Relaxed structures: Cu2MgSiSe2Te2

In Cu2MgSiSe2Te2, a fraction x of the Se atoms was replaced by S. Every composition used one cell of 8 atoms with 2 of these sites, and the atoms and the lattice relaxed.

Cu2MgSiSe2Te2 (Fmm2), relaxed in rVV10+U (our DFT code):
{"group": "Fmm2", "cell": {"a": 8.448, "b": 8.549, "c": 11.542}, "sites": [["Cu", "8b", 0.25, 0.25, 0.4994], ["Mg", "4a", 0, 0, 0.2218], ["Se", "8d", 0.2237, 0, 0.6113], ["Si", "4a", 0, 0, 0.7334], ["Te", "8c", 0, 0.2367, 0.8673]]}

Cu2MgSiSe2Te2 (Fmm2), relaxed in HSE12+SOC (our DFT code):
{"group": "Fmm2", "cell": {"a": 8.332, "b": 8.44, "c": 11.367}, "sites": [["Cu", "8b", 0.25, 0.25, 0.0009], ["Mg", "4a", 0, 0, 0.2215], ["Se", "8d", 0.222, 0, 0.6106], ["Si", "4a", 0, 0, 0.7327], ["Te", "8c", 0, 0.2348, 0.867]]}

Cu2MgSiSeSTe2 (Cm), relaxed in PBEsol (VASP):
{"group": "Cm", "cell": {"a": 8.233, "b": 8.226, "c": 6.837, "beta": 126.56}, "sites": [["Cu", "4b", 0.2554, 0.2636, 0.0137], ["Mg", "2a", 0.2014, 0, 0.417], ["S", "2a", 0.331, 0.5, 0.2216], ["Se", "2a", 0.3859, 0, 0.209], ["Si", "2a", 0.239, 0.5, 0.4628], ["Te", "4b", 0.3715, 0.259, 0.7422]]}

Cu2MgSiSeSTe2 (Cm), relaxed in r2SCAN (our DFT code):
{"group": "Cm", "cell": {"a": 8.241, "b": 8.287, "c": 6.891, "beta": 126.28}, "sites": [["Cu", "4b", 0.2549, 0.2639, 0.0122], ["Mg", "2a", 0.2047, 0, 0.4239], ["S", "2a", 0.3327, 0.5, 0.2246], ["Se", "2a", 0.3871, 0, 0.2126], ["Si", "2a", 0.2376, 0.5, 0.4609], ["Te", "4b", 0.3696, 0.2611, 0.738]]}

Cu2MgSiSeSTe2 (Cm), relaxed in rVV10+U (our DFT code):
{"group": "Cm", "cell": {"a": 8.329, "b": 8.45, "c": 7.018, "beta": 125.94}, "sites": [["Cu", "4b", 0.2523, 0.2631, 0.0082], ["Mg", "2a", 0.2082, 0, 0.4302], ["S", "2a", 0.3377, 0.5, 0.232], ["Se", "2a", 0.3889, 0, 0.2165], ["Si", "2a", 0.2386, 0.5, 0.4617], ["Te", "4b", 0.3666, 0.2615, 0.7328]]}

Cu2MgSiSeSTe2 (Cm), relaxed in HSE12+SOC (our DFT code):
{"group": "Cm", "cell": {"a": 8.221, "b": 8.345, "c": 6.916, "beta": 126.01}, "sites": [["Cu", "4b", 0.2542, 0.2632, 0.0118], ["Mg", "2a", 0.2083, 0, 0.4299], ["S", "2a", 0.3347, 0.5, 0.2291], ["Se", "2a", 0.3896, 0, 0.2151], ["Si", "2a", 0.2371, 0.5, 0.4601], ["Te", "4b", 0.3665, 0.2634, 0.7323]]}

Cu2MgSiS2Te2 (Fmm2), relaxed in PBEsol (VASP):
{"group": "Fmm2", "cell": {"a": 8.094, "b": 8.14, "c": 10.797}, "sites": [["Cu", "8b", 0.25, 0.25, 0.4873], ["Mg", "4a", 0, 0, 0.8014], ["S", "8c", 0, 0.2159, 0.3911], ["Si", "4a", 0, 0, 0.2709], ["Te", "8d", 0.2441, 0, 0.1298]]}

Cu2MgSiS2Te2 (Fmm2), relaxed in HSE12+SOC (our DFT code):
{"group": "Fmm2", "cell": {"a": 8.112, "b": 8.242, "c": 11.022}, "sites": [["Cu", "8b", 0.25, 0.25, 0.0111], ["Mg", "4a", 0, 0, 0.2078], ["S", "8d", 0.2161, 0, 0.6118], ["Si", "4a", 0, 0, 0.7274], ["Te", "8c", 0, 0.2386, 0.8652]]}
